Relaxed structures: SnSi3Ge4

One point defect at a time was put into SnSi3Ge4: Si vacancy (site 1 of 3); Ge vacancy (next to 2 Si and 2 Sn). The perfect cell has 32 atoms. Its lattice was held, and the atoms relaxed.

SnSi3Ge4 (I212121), relaxed in PBEsol:
{"group": "I2_12_12_1", "cell": {"a": 5.673, "b": 5.683, "c": 22.666}, "sites": [["Ge", "4a", 0.2391, 0, 0.75], ["Ge", "4b", 0.25, 0.0325, 0], ["Ge", "8d", 0.23, 0.4916, 0.1305], ["Si", "4c", 0, 0.25, 0.0654], ["Si", "4c", 0, 0.25, 0.3075], ["Si", "4c", 0, 0.25, 0.8125], ["Sn", "4c", 0, 0.25, 0.5646]]}

A neutral Si vacancy (site 1 of 3) in SnSi3Ge4 (I212121), 32-atom cell, relaxed in PBEsol:
31
Lattice="-5.6827 5.6731 0 -5.6827 -5.6731 0 2.8414 2.8366 11.3329" pbc="T T T"
Ge -7.144 -2.761 0.007
Ge -4.221 -0.076 0.007
Ge -10.121 -0.06 0.211
Ge -6.927 2.897 0.211
Si -8.524 1.418 1.35
Si -2.841 1.418 1.341
Si -5.683 -1.418 1.421
Ge -1.129 0.046 2.403
Ge -4.554 2.791 2.403
Ge -4.282 -2.906 2.749
Ge -7.084 0.069 2.749
Sn -2.678 -1.33 4.086
Si -5.647 1.433 4.138
Si -0.035 1.403 4.138
Sn -3.004 4.166 4.086
Ge -4.36 0.006 5.622
Ge -6.904 2.834 5.642
Ge -1.323 2.83 5.622
Ge -4.461 5.676 5.642
Si -5.683 -1.418 7.098
Sn -8.524 1.418 7.103
Sn -2.841 1.418 7.22
Si -5.683 4.255 7.157
Ge 1.364 2.941 8.622
Ge -1.364 5.569 8.622
Ge -1.315 -0.122 8.708
Ge -4.368 2.959 8.708
Si 0.112 1.383 10.028
Si -5.795 1.453 10.028
Si -2.872 -1.412 10.061
Si -2.811 4.248 10.061

A neutral Ge vacancy (next to 2 Si and 2 Sn) in SnSi3Ge4 (I212121), 32-atom cell, relaxed in PBEsol:
31
Lattice="-5.6827 5.6731 0 -5.6827 -5.6731 0 2.8414 2.8366 11.3329" pbc="T T T"
Ge -7.081 2.899 0.007
Ge -4.25 -0.004 0.079
Si -8.514 1.432 1.313
Si -5.73 -1.425 1.407
Si -2.8 1.479 1.427
Si -5.673 4.283 1.428
Ge -4.315 -2.923 2.701
Ge -7.12 0.079 2.771
Ge -1.257 0.164 2.798
Ge -4.302 2.852 2.839
Sn -2.78 -1.425 4.206
Si -5.71 1.438 4.198
Si 0.23 1.362 4.322
Sn -3.105 4.592 4.554
Ge -1.237 2.866 5.551
Ge -4.424 0.01 5.674
Ge -6.937 2.795 5.79
Sn -8.852 1.057 6.741
Si -5.478 4.331 7.036
Si -5.711 -1.438 7.112
Sn -2.777 1.434 7.119
Ge 1.353 2.82 8.5
Ge -1.454 5.584 8.521
Ge -1.287 -0.152 8.582
Ge -4.311 2.929 8.636
Si -2.823 -1.5 9.913
Si -5.721 1.388 9.872
Si -0.016 1.42 9.949
Si -2.824 4.255 10.02
Ge -4.264 0.002 11.272
Ge -7.085 2.779 11.319
